Relaxed structures: Sn3Ge8Si3

In Sn3Ge8Si3, one Ge atom in 16 (site 5 of 8) was replaced by Al, Ga or In. All runs used one cell of 28 atoms, in which the atoms and the lattice relaxed.

Sn3Ge8Si3 (Cm), relaxed in r2SCAN:
{"group": "Cm", "cell": {"a": 13.607, "b": 4.103, "c": 12.362, "beta": 95.92}, "sites": [["Ge", "2a", 0.145, 0, 0.5756], ["Ge", "2a", 0.2272, 0.5, 0.8461], ["Ge", "2a", 0.2905, 0, 0.1438], ["Ge", "2a", 0.312, 0.5, 0.0344], ["Ge", "2a", 0.3486, 0.5, 0.4233], ["Ge", "2a", 0.3917, 0, 0.3234], ["Ge", "2a", 0.4211, 0, 0.6923], ["Ge", "2a", 0.462, 0.5, 0.5935], ["Si", "2a", 0.0693, 0.5, 0.3151], ["Si", "2a", 0.1787, 0.5, 0.4755], ["Si", "2a", 0.2551, 0, 0.7443], ["Sn", "2a", 0.0393, 0.5, 0.8724], ["Sn", "2a", 0.1115, 0, 0.2045], ["Sn", "2a", 0.4978, 0.5, 0.0057]]}

Sn3Ge8Si3 (started in Cm), relaxed in PBEsol (doubtful: it relaxed to a cell whose proportions differ from the given one's by over 8%):
28
Lattice="-6.7923 2.046 0.0125 -0.0001 8.1839 -0.0017 1.2581 4.0945 -12.2879" pbc="T T T"
Sn 0.561 6.141 -10.708
Sn 0.561 10.233 -10.709
Ge -2.028 6.14 -10.386
Ge -2.028 10.232 -10.387
Si -2.528 4.094 -9.139
Si -2.528 8.186 -9.14
Ge -4.846 8.185 -8.487
Ge -4.846 12.277 -8.487
Ge -5.532 6.139 -7.271
Ge -5.532 10.231 -7.272
Ge -1.247 4.093 -7.071
Ge -1.247 8.185 -7.072
Si -1.832 6.139 -5.848
Si -1.832 10.231 -5.849
Ge -4.195 6.139 -5.187
Ge -4.195 10.231 -5.188
Ge -4.912 4.093 -3.962
Ge -4.912 8.185 -3.963
Si -0.542 2.047 -3.884
Si -0.542 6.139 -3.885
Sn -1.265 4.093 -2.527
Sn -1.265 8.185 -2.528
Ge -3.769 4.092 -1.757
Ge -3.769 8.184 -1.758
Ge -4.188 2.046 -0.411
Ge -4.188 6.138 -0.412
Sn -6.756 6.138 -0.074
Sn -6.756 10.23 -0.074

Sn3Ge8Si3 (Cm), relaxed in HSE06:
{"group": "Cm", "cell": {"a": 13.606, "b": 4.106, "c": 12.36, "beta": 95.9}, "sites": [["Ge", "2a", 0.1449, 0, 0.5752], ["Ge", "2a", 0.2268, 0.5, 0.8461], ["Ge", "2a", 0.2904, 0, 0.1437], ["Ge", "2a", 0.3123, 0.5, 0.0343], ["Ge", "2a", 0.3487, 0.5, 0.4234], ["Ge", "2a", 0.3919, 0, 0.3233], ["Ge", "2a", 0.4213, 0, 0.693], ["Ge", "2a", 0.462, 0.5, 0.5939], ["Si", "2a", 0.0695, 0.5, 0.3145], ["Si", "2a", 0.1786, 0.5, 0.4752], ["Si", "2a", 0.2548, 0, 0.7443], ["Sn", "2a", 0.0392, 0.5, 0.8732], ["Sn", "2a", 0.1114, 0, 0.2043], ["Sn", "2a", 0.498, 0.5, 0.0056]]}

Al substituting for Ge (site 5 of 8) in Sn3Ge8Si3 (Cm), 1 in 16, relaxed in r2SCAN:
28
Lattice="-6.8261 2.035 0.0203 0.0033 8.151 0.0018 1.2787 4.0732 -12.3554" pbc="T T T"
Sn 0.567 10.168 -10.76
Sn 0.571 6.127 -10.748
Ge -2.025 6.113 -10.42
Ge -2.032 10.182 -10.446
Si -2.532 4.067 -9.172
Si -2.529 8.152 -9.158
Ge -4.867 8.135 -8.521
Ge -4.857 12.234 -8.543
Ge -5.558 6.095 -7.29
Ge -5.531 10.197 -7.308
Ge -1.219 4.07 -7.117
Ge -1.214 8.152 -7.096
Si -1.795 6.109 -5.881
Si -1.834 10.189 -5.86
Al -4.188 6.114 -5.21
Ge -4.227 10.187 -5.183
Ge -4.941 4.085 -3.989
Ge -4.925 8.139 -3.974
Si -0.538 2.014 -3.893
Si -0.515 6.132 -3.91
Sn -1.285 4.08 -2.567
Sn -1.3 8.141 -2.523
Ge -3.804 4.056 -1.782
Ge -3.811 8.171 -1.761
Ge -4.202 2.043 -0.378
Ge -4.207 6.108 -0.42
Sn -6.785 6.105 -0.119
Sn -6.779 10.189 -0.082

Al substituting for Ge (site 5 of 8) in Sn3Ge8Si3 (Cm), 1 in 16, relaxed in PBEsol (doubtful: it relaxed to a cell whose proportions differ from the given one's by over 8%):
28
Lattice="-6.81 2.0311 0.0212 0.0035 8.1362 0.0015 1.2777 4.0663 -12.3304" pbc="T T T"
Sn 0.574 6.118 -10.724
Sn 0.569 10.147 -10.738
Ge -2.02 6.103 -10.392
Ge -2.029 10.162 -10.423
Si -2.522 4.059 -9.154
Si -2.52 8.139 -9.137
Ge -4.852 8.118 -8.494
Ge -4.84 12.214 -8.52
Ge -5.543 6.082 -7.262
Ge -5.515 10.18 -7.287
Ge -1.214 4.06 -7.105
Ge -1.206 8.14 -7.085
Si -1.787 6.099 -5.881
Si -1.834 10.171 -5.854
Al -4.163 6.104 -5.19
Ge -4.211 10.169 -5.165
Ge -4.928 4.081 -3.979
Ge -4.911 8.124 -3.962
Si -0.537 2.008 -3.894
Si -0.513 6.123 -3.913
Sn -1.289 4.073 -2.578
Sn -1.306 8.125 -2.528
Ge -3.799 4.047 -1.774
Ge -3.809 8.158 -1.75
Ge -4.189 2.041 -0.37
Ge -4.194 6.096 -0.416
Sn -6.775 6.092 -0.129
Sn -6.768 10.171 -0.086

Al substituting for Ge (site 5 of 8) in Sn3Ge8Si3 (Cm), 1 in 16, relaxed in HSE06:
28
Lattice="-6.8352 2.0324 0.0217 0.0031 8.1397 0.002 1.2828 4.0673 -12.367" pbc="T T T"
Sn 0.573 6.118 -10.754
Sn 0.569 10.153 -10.766
Ge -2.03 10.167 -10.456
Ge -2.022 6.105 -10.429
Si -2.53 4.061 -9.177
Si -2.526 8.141 -9.163
Ge -4.859 12.217 -8.554
Ge -4.868 8.125 -8.532
Ge -5.565 6.087 -7.296
Ge -5.538 10.183 -7.313
Ge -1.218 4.065 -7.12
Ge -1.212 8.14 -7.098
Si -1.797 6.1 -5.882
Si -1.837 10.175 -5.861
Al -4.189 6.106 -5.214
Ge -4.231 10.173 -5.186
Ge -4.952 4.08 -3.991
Ge -4.936 8.128 -3.976
Si -0.542 2.011 -3.893
Si -0.518 6.124 -3.911
Sn -1.291 4.074 -2.571
Sn -1.307 8.129 -2.527
Ge -3.808 4.05 -1.785
Ge -3.817 8.16 -1.763
Ge -4.208 2.041 -0.376
Ge -4.213 6.099 -0.418
Sn -6.791 6.096 -0.13
Sn -6.785 10.176 -0.093

Ga substituting for Ge (site 5 of 8) in Sn3Ge8Si3 (Cm), 1 in 16, relaxed in r2SCAN:
28
Lattice="-6.8155 2.0336 0.0185 0.0031 8.1447 0.0014 1.2735 4.0706 -12.3449" pbc="T T T"
Sn 0.568 6.119 -10.736
Sn 0.566 10.165 -10.745
Ge -2.028 6.108 -10.417
Ge -2.032 10.176 -10.437
Si -2.53 4.066 -9.162
Si -2.528 8.145 -9.153
Ge -4.862 8.129 -8.512
Ge -4.854 12.227 -8.527
Ge -5.542 6.096 -7.268
Ge -5.53 10.187 -7.3
Ge -1.222 4.072 -7.103
Ge -1.224 8.141 -7.086
Si -1.822 6.104 -5.866
Si -1.835 10.182 -5.857
Ga -4.176 6.109 -5.209
Ge -4.221 10.179 -5.183
Ge -4.926 4.097 -4.002
Ge -4.914 8.118 -3.991
Si -0.534 2.018 -3.894
Si -0.517 6.121 -3.91
Sn -1.281 4.076 -2.56
Sn -1.29 8.135 -2.527
Ge -3.799 4.057 -1.786
Ge -3.803 8.159 -1.771
Ge -4.194 2.04 -0.39
Ge -4.197 6.105 -0.422
Sn -6.773 6.101 -0.113
Sn -6.768 10.181 -0.084

Ga substituting for Ge (site 5 of 8) in Sn3Ge8Si3 (Cm), 1 in 16, relaxed in PBEsol (doubtful: it relaxed to a cell whose proportions differ from the given one's by over 8%):
28
Lattice="-6.7997 2.0298 0.019 0.0033 8.1303 0.001 1.2719 4.0641 -12.3206" pbc="T T T"
Sn 0.569 6.111 -10.713
Sn 0.567 10.144 -10.724
Ge -2.024 6.098 -10.39
Ge -2.03 10.157 -10.414
Si -2.52 4.058 -9.144
Si -2.52 8.132 -9.133
Ge -4.848 8.113 -8.486
Ge -4.839 12.207 -8.505
Ge -5.516 10.17 -7.279
Ge -5.527 6.084 -7.241
Ge -1.217 4.064 -7.09
Ge -1.218 8.128 -7.075
Si -1.818 6.094 -5.864
Si -1.834 10.164 -5.852
Ga -4.154 6.099 -5.19
Ge -4.205 10.161 -5.165
Ge -4.913 4.094 -3.994
Ge -4.9 8.102 -3.982
Si -0.533 2.013 -3.895
Si -0.514 6.112 -3.912
Sn -1.285 4.07 -2.571
Sn -1.294 8.12 -2.532
Ge -3.795 4.049 -1.78
Ge -3.801 8.146 -1.763
Ge -4.181 2.037 -0.383
Ge -4.184 6.093 -0.418
Sn -6.763 6.088 -0.124
Sn -6.758 10.163 -0.089

Ga substituting for Ge (site 5 of 8) in Sn3Ge8Si3 (Cm), 1 in 16, relaxed in HSE06:
28
Lattice="-6.8254 2.0319 0.0201 0.0031 8.138 0.0017 1.2782 4.0669 -12.3581" pbc="T T T"
Sn 0.568 10.154 -10.756
Sn 0.57 6.114 -10.746
Ge -2.025 6.102 -10.426
Ge -2.03 10.166 -10.448
Si -2.528 4.061 -9.169
Si -2.526 8.139 -9.159
Ge -4.864 8.123 -8.525
Ge -4.856 12.216 -8.542
Ge -5.549 6.09 -7.279
Ge -5.536 10.179 -7.308
Ge -1.22 4.068 -7.108
Ge -1.221 8.135 -7.09
Si -1.818 6.099 -5.869
Si -1.837 10.174 -5.859
Ga -4.179 6.104 -5.212
Ge -4.225 10.171 -5.187
Ge -4.938 4.09 -4.002
Ge -4.925 8.115 -3.989
Si -0.539 2.015 -3.893
Si -0.52 6.118 -3.91
Sn -1.287 4.073 -2.565
Sn -1.298 8.128 -2.53
Ge -3.804 4.053 -1.788
Ge -3.809 8.154 -1.771
Ge -4.202 2.039 -0.385
Ge -4.205 6.099 -0.419
Sn -6.781 6.096 -0.124
Sn -6.776 10.173 -0.094

In substituting for Ge (site 5 of 8) in Sn3Ge8Si3 (Cm), 1 in 16, relaxed in r2SCAN:
28
Lattice="-6.8604 2.0416 0.0244 0.0047 8.182 0.0027 1.2926 4.0876 -12.4062" pbc="T T T"
Sn 0.577 6.162 -10.813
Sn 0.569 10.192 -10.837
Ge -2.033 10.216 -10.49
Ge -2.019 6.138 -10.441
Si -2.533 8.185 -9.191
Si -2.536 12.261 -9.215
Ge -4.888 8.175 -8.582
Ge -4.873 12.263 -8.624
Ge -5.607 6.104 -7.416
Ge -5.542 10.242 -7.351
Ge -1.216 4.069 -7.168
Ge -1.193 8.198 -7.139
Si -1.688 6.134 -5.934
Si -1.831 10.224 -5.878
In -4.173 6.139 -5.223
Ge -4.244 10.227 -5.21
Si -0.564 2.006 -3.892
Ge -5.006 4.028 -3.938
Si -0.509 6.167 -3.906
Ge -4.966 8.247 -3.905
Sn -1.303 4.095 -2.586
Sn -1.328 8.168 -2.508
Ge -3.82 4.058 -1.76
Ge -3.829 8.216 -1.715
Ge -4.248 6.126 -0.411
Ge -4.23 2.057 -0.335
Sn -6.832 6.122 -0.135
Sn -6.814 10.23 -0.066

In substituting for Ge (site 5 of 8) in Sn3Ge8Si3 (Cm), 1 in 16, relaxed in PBEsol (doubtful: it relaxed to a cell whose proportions differ from the given one's by over 8%):
28
Lattice="-6.8432 2.0367 0.0252 0.0046 8.1622 0.0023 1.2911 4.0784 -12.3832" pbc="T T T"
Sn 0.579 6.15 -10.79
Sn 0.57 10.163 -10.818
Ge -2.029 10.191 -10.47
Ge -2.013 6.125 -10.413
Si -2.524 8.168 -9.171
Si -2.524 12.229 -9.198
Ge -4.872 8.155 -8.557
Ge -4.855 12.234 -8.604
Ge -5.587 6.087 -7.389
Ge -5.527 10.219 -7.33
Ge -1.21 4.056 -7.155
Ge -1.187 8.182 -7.129
Si -1.684 6.12 -5.934
Si -1.831 10.2 -5.873
In -4.151 6.127 -5.203
Ge -4.227 10.203 -5.195
Si -0.563 1.999 -3.894
Ge -4.992 4.023 -3.93
Si -0.509 6.156 -3.91
Ge -4.951 8.226 -3.895
Sn -1.309 4.087 -2.6
Sn -1.333 8.148 -2.511
Ge -3.815 4.047 -1.754
Ge -3.826 8.197 -1.703
Ge -4.235 6.11 -0.407
Ge -4.214 2.054 -0.326
Sn -6.821 6.105 -0.149
Sn -6.801 10.206 -0.071

In substituting for Ge (site 5 of 8) in Sn3Ge8Si3 (Cm), 1 in 16, relaxed in HSE06:
28
Lattice="-6.8672 2.0396 0.0261 0.0046 8.1737 0.0032 1.2967 4.0828 -12.4164" pbc="T T T"
Sn 0.579 6.155 -10.822
Sn 0.572 10.18 -10.846
Ge -2.028 10.205 -10.498
Ge -2.015 6.132 -10.448
Si -2.53 8.177 -9.195
Si -2.532 12.247 -9.219
Ge -4.888 8.168 -8.594
Ge -4.873 12.25 -8.635
Ge -5.609 6.097 -7.422
Ge -5.547 10.231 -7.357
Ge -1.213 4.065 -7.17
Ge -1.19 8.188 -7.14
Si -1.69 6.127 -5.932
Si -1.832 10.214 -5.879
In -4.176 6.134 -5.227
Ge -4.244 10.216 -5.215
Si -0.568 2.003 -3.892
Ge -5.014 4.023 -3.938
Si -0.513 6.162 -3.905
Ge -4.975 8.238 -3.904
Sn -1.307 4.091 -2.588
Sn -1.333 8.16 -2.508
Ge -3.822 4.054 -1.762
Ge -3.832 8.207 -1.715
Ge -4.254 6.119 -0.408
Ge -4.236 2.055 -0.333
Sn -6.838 6.116 -0.141
Sn -6.82 10.221 -0.073
